Crystal record: AgIn6Sn (P4/mmm)

This crystal was modelled from AgGa6Sn (P4/mmm) by replacing Ga by In.

How was it computed?
Structure relaxed by r2SCAN in the program VASP. Relaxed separately: PBEsol (VASP), the machine-learned potential PET-MAD-S 1.6 and GAM (VASP).

Computing times, on virtual CPUs of a shared Intel Xeon server
Method | k-points | One run
r2SCAN (VASP) | 9×9×5 | not given
r2SCAN (GPAW) | 9×9×5 | 3.1 min on 8 CPUs
PBEsol (VASP) | 9×9×5 | not given
GAM (VASP) | 9×9×5 | not given
r2SCAN+D3(BJ) (VASP) | 9×9×5 | not given
PET-MAD-S 1.6 | n/a | under 1 s on 1 CPU
One run is the wall time to compute the 8-atom cell from scratch, at fixed geometry with those k-points, plus any analysis of its bands, orbitals and charges, which differs between methods.

GAM is a nonseparable gradient functional of the Minnesota family, made for molecules, including those with transition metals. The density of states is a broadened average over interpolated bands, and can be 20% or more from the value at the Fermi level itself.

Where are the atoms?
The crystal is tetragonal (P4/mmm). Its primitive cell in POSCAR format:
AgIn6Sn
1.0
4.7341 0 0
0 4.7341 0
0 0 8.9248
In Ag Sn
6 1 1
Direct
0.5 0.5 0
0.5 0.5 0.5
0 0.5 0.2362
0 0.5 0.7638
0.5 0 0.2362
0.5 0 0.7638
0 0 0
0 0 0.5

What does the calculation predict?
Formation energy (eV/atom): r2SCAN gives 0.057, PBEsol gives 0.026, PET-MAD-S 1.6 gives 0.045, GAM gives 0.006
Volume per atom (Å³): r2SCAN gives 25.00, PBEsol gives 24.23, PET-MAD-S 1.6 gives 24.60, GAM gives 26.11
Bulk modulus (GPa): PET-MAD-S 1.6 gives 47
Density of states at E_F (states/eV per atom): r2SCAN gives 0.45, PBEsol gives 0.46, GAM gives 0.47

It has no band gap in r2SCAN, and the states at the Fermi level are mainly In p and In s. With 11×11×6 k-points in place of 9×9×5, r2SCAN gives a density of states at E_F of 0.41 states/eV per atom.

What is known of its stability?
At 0 K, PET-MAD-S 1.6 finds it unstable, with imaginary vibration at the zone centre (down to 27i cm⁻¹). In r2SCAN it is unstable against its elements.